Relaxed structures: Ru3RhAl4

In Ru3RhAl4, every Ru atom was replaced by Cu, Mo or W. Each began in the structure of Ru3RhAl4, and the atoms and the lattice relaxed within its symmetry.

Ru3RhAl4 (Cmmm), relaxed in PBEsol (our DFT code):
{"group": "Cmmm", "cell": {"a": 5.954, "b": 8.405, "c": 4.204}, "sites": [["Al", "4f", 0.25, 0.25, 0.5], ["Al", "4g", 0.2478, 0.5, 0], ["Rh", "2d", 0, 0, 0.5], ["Ru", "2c", 0, 0.5, 0.5], ["Ru", "4i", 0, 0.2491, 0]]}

Ru3RhAl4 (Cmmm), relaxed in BEEF-vdW (VASP):
{"group": "Cmmm", "cell": {"a": 6.023, "b": 8.5, "c": 4.253}, "sites": [["Al", "4f", 0.25, 0.25, 0.5], ["Al", "4g", 0.2466, 0.5, 0], ["Rh", "2d", 0, 0, 0.5], ["Ru", "2c", 0, 0.5, 0.5], ["Ru", "4i", 0, 0.2485, 0]]}

Ru3RhAl4 (Cmmm), relaxed in LDA (VASP):
{"group": "Cmmm", "cell": {"a": 5.925, "b": 8.36, "c": 4.181}, "sites": [["Al", "4f", 0.25, 0.25, 0.5], ["Al", "4g", 0.2479, 0.5, 0], ["Rh", "2d", 0, 0, 0.5], ["Ru", "2c", 0, 0.5, 0.5], ["Ru", "4i", 0, 0.2491, 0]]}

Cu3RhAl4 (Cmmm), relaxed in PBEsol (our DFT code):
{"group": "Cmmm", "cell": {"a": 5.976, "b": 8.337, "c": 4.153}, "sites": [["Al", "4f", 0.25, 0.25, 0.5], ["Al", "4g", 0.2451, 0.5, 0], ["Cu", "2c", 0, 0.5, 0.5], ["Cu", "4i", 0, 0.2459, 0], ["Rh", "2d", 0, 0, 0.5]]}

Cu3RhAl4 (Cmmm), relaxed in BEEF-vdW (VASP):
{"group": "Cmmm", "cell": {"a": 6.068, "b": 8.449, "c": 4.208}, "sites": [["Al", "4f", 0.25, 0.25, 0.5], ["Al", "4g", 0.2455, 0.5, 0], ["Cu", "2c", 0, 0.5, 0.5], ["Cu", "4i", 0, 0.247, 0], ["Rh", "2d", 0, 0, 0.5]]}

Cu3RhAl4 (Cmmm), relaxed in LDA (VASP):
{"group": "Cmmm", "cell": {"a": 5.932, "b": 8.274, "c": 4.12}, "sites": [["Al", "4f", 0.25, 0.25, 0.5], ["Al", "4g", 0.2441, 0.5, 0], ["Cu", "2c", 0, 0.5, 0.5], ["Cu", "4i", 0, 0.2454, 0], ["Rh", "2d", 0, 0, 0.5]]}

Mo3RhAl4 (Cmmm), relaxed in PBEsol (our DFT code):
{"group": "Cmmm", "cell": {"a": 6.692, "b": 8.253, "c": 4.21}, "sites": [["Al", "4f", 0.25, 0.25, 0.5], ["Al", "4g", 0.2038, 0, 0], ["Mo", "2c", 0, 0.5, 0.5], ["Mo", "4i", 0, 0.2887, 0], ["Rh", "2d", 0, 0, 0.5]]}

Mo3RhAl4 (Cmmm), relaxed in BEEF-vdW (VASP):
{"group": "Cmmm", "cell": {"a": 6.75, "b": 8.341, "c": 4.262}, "sites": [["Al", "4f", 0.25, 0.25, 0.5], ["Al", "4g", 0.2041, 0, 0], ["Mo", "2c", 0, 0.5, 0.5], ["Mo", "4i", 0, 0.2885, 0], ["Rh", "2d", 0, 0, 0.5]]}

Mo3RhAl4 (Cmmm), relaxed in LDA (VASP):
{"group": "Cmmm", "cell": {"a": 6.644, "b": 8.21, "c": 4.189}, "sites": [["Al", "4f", 0.25, 0.25, 0.5], ["Al", "4g", 0.2038, 0, 0], ["Mo", "2c", 0, 0.5, 0.5], ["Mo", "4i", 0, 0.2885, 0], ["Rh", "2d", 0, 0, 0.5]]}

W3RhAl4 (Cmmm), relaxed in PBEsol (our DFT code):
{"group": "Cmmm", "cell": {"a": 6.744, "b": 8.246, "c": 4.216}, "sites": [["Al", "4f", 0.25, 0.25, 0.5], ["Al", "4g", 0.2021, 0, 0], ["Rh", "2d", 0, 0, 0.5], ["W", "2c", 0, 0.5, 0.5], ["W", "4i", 0, 0.2902, 0]]}

W3RhAl4 (Cmmm), relaxed in BEEF-vdW (VASP):
{"group": "Cmmm", "cell": {"a": 6.79, "b": 8.322, "c": 4.269}, "sites": [["Al", "4f", 0.25, 0.25, 0.5], ["Al", "4g", 0.2022, 0, 0], ["Rh", "2d", 0, 0, 0.5], ["W", "2c", 0, 0.5, 0.5], ["W", "4i", 0, 0.2902, 0]]}

W3RhAl4 (Cmmm), relaxed in LDA (VASP):
{"group": "Cmmm", "cell": {"a": 6.708, "b": 8.198, "c": 4.189}, "sites": [["Al", "4f", 0.25, 0.25, 0.5], ["Al", "4g", 0.2021, 0, 0], ["Rh", "2d", 0, 0, 0.5], ["W", "2c", 0, 0.5, 0.5], ["W", "4i", 0, 0.2902, 0]]}

Mo3RhAl4 (Cmmm), held on the lattice of Ru3RhAl4, relaxed in r2SCAN (our DFT code):
{"group": "Cmmm", "cell": {"a": 5.966, "b": 8.42, "c": 4.214}, "sites": [["Al", "4f", 0.25, 0.25, 0.5], ["Al", "4g", 0.2095, 0, 0], ["Mo", "2c", 0, 0.5, 0.5], ["Mo", "4i", 0, 0.2824, 0], ["Rh", "2d", 0, 0, 0.5]]}

Mo3RhAl4 (Cmmm), held on the lattice of Ru3RhAl4, relaxed in PBEsol (our DFT code):
{"group": "Cmmm", "cell": {"a": 5.954, "b": 8.405, "c": 4.204}, "sites": [["Al", "4f", 0.25, 0.25, 0.5], ["Al", "4g", 0.211, 0, 0], ["Mo", "2c", 0, 0.5, 0.5], ["Mo", "4i", 0, 0.2812, 0], ["Rh", "2d", 0, 0, 0.5]]}

Mo3RhAl4 (Cmmm), held on the lattice of Ru3RhAl4, relaxed in BEEF-vdW (VASP):
{"group": "Cmmm", "cell": {"a": 6.023, "b": 8.501, "c": 4.253}, "sites": [["Al", "4f", 0.25, 0.25, 0.5], ["Al", "4g", 0.2109, 0, 0], ["Mo", "2c", 0, 0.5, 0.5], ["Mo", "4i", 0, 0.2813, 0], ["Rh", "2d", 0, 0, 0.5]]}

Mo3RhAl4 (Cmmm), held on the lattice of Ru3RhAl4, relaxed in LDA (VASP):
{"group": "Cmmm", "cell": {"a": 5.925, "b": 8.359, "c": 4.181}, "sites": [["Al", "4f", 0.25, 0.25, 0.5], ["Al", "4g", 0.2112, 0, 0], ["Mo", "2c", 0, 0.5, 0.5], ["Mo", "4i", 0, 0.281, 0], ["Rh", "2d", 0, 0, 0.5]]}
